Relaxed structures: Fe2PtNi3

Superlattices of Fe2PtNi3 and Mn2PtNi3 were built with (100) interfaces. Each has n planes of Fe and then n of Mn, and n was varied. Each stands free: its atoms and lattice relaxed, so the two kinds of layer share one in-plane lattice. The two pure crystals are given unstrained, in the same structure.

MnFePtNi3 (Pmmm), 2 + 2 superlattice, spin-polarized, relaxed in PBEsol (VASP):
{"group": "Pmmm", "cell": {"a": 2.627, "b": 10.368, "c": 10.43}, "sites": [["Fe", "4u", 0, 0.1626, 0.1175], ["Mn", "4u", 0, 0.1582, 0.3693], ["Ni", "1b", 0.5, 0, 0], ["Ni", "1d", 0.5, 0, 0.5], ["Ni", "2o", 0.5, 0.3228, 0], ["Ni", "2p", 0.5, 0.3167, 0.5], ["Ni", "2s", 0.5, 0, 0.2412], ["Ni", "4v", 0.5, 0.3195, 0.2487], ["Pt", "2r", 0, 0.5, 0.1255], ["Pt", "2r", 0, 0.5, 0.3754]]}
